Relaxed structures: InGa3P2Sb2

In InGa3P2Sb2, a fraction x of the Ga atoms was replaced by Al. Every composition used one cell of 8 atoms with 3 of these sites, and the atoms and the lattice relaxed.

InGa3P2Sb2 (C2), relaxed in r2SCAN (VASP):
{"group": "C2", "cell": {"a": 13.05, "b": 5.903, "c": 5.913, "beta": 116.35}, "sites": [["Ga", "2b", 0, 0.287, 0.5], ["Ga", "4c", 0.2499, 0.2475, 0.2863], ["In", "2a", 0, 0.7137, 0], ["P", "4c", 0.1302, 0.4889, 0.3926], ["Sb", "4c", 0.1292, 0.0132, 0.8673]]}

InGa3P2Sb2 (C2), relaxed in PBEsol (VASP):
{"group": "C2", "cell": {"a": 12.996, "b": 5.881, "c": 5.89, "beta": 116.37}, "sites": [["Ga", "2b", 0, 0.2875, 0.5], ["Ga", "4c", 0.2499, 0.2474, 0.2869], ["In", "2a", 0, 0.7134, 0], ["P", "4c", 0.1302, 0.489, 0.3925], ["Sb", "4c", 0.1293, 0.0131, 0.8675]]}

InAlGa2P2Sb2 (P1), relaxed in PBEsol (VASP):
8
Lattice="6.5037 -2.9451 -0.0162 6.5048 2.9475 -0.0154 -2.6144 0.0003 5.2942" pbc="T T T"
Sb 10.979 0.086 0.667
Al 2.495 1.459 1.523
P 7.165 -0.06 2.061
Ga 5.197 -1.257 2.629
P 3.226 -0.069 3.209
Ga 7.895 1.46 3.749
Sb -0.578 0.073 4.583
In 3.892 1.265 5.277

InAl2GaP2Sb2 (P1), relaxed in PBEsol (VASP):
8
Lattice="6.5285 -2.9459 -0.0036 6.5297 2.9486 -0.0024 -2.6139 0.0005 5.2958" pbc="T T T"
Sb 11.028 0.079 0.684
Al 2.509 1.46 1.524
P 7.205 -0.056 2.079
Al 5.222 -1.243 2.642
P 3.236 -0.065 3.217
Ga 7.93 1.46 3.777
Sb -0.577 0.067 4.593
In 3.918 1.259 5.291

InAl3P2Sb2 (C2), relaxed in PBEsol (VASP):
{"group": "C2", "cell": {"a": 13.067, "b": 5.906, "c": 5.919, "beta": 116.34}, "sites": [["Al", "2b", 0, 0.2878, 0.5], ["Al", "4c", 0.2498, 0.2473, 0.2884], ["In", "2a", 0, 0.7147, 0], ["P", "4c", 0.13, 0.4892, 0.3924], ["Sb", "4c", 0.1299, 0.0123, 0.8688]]}
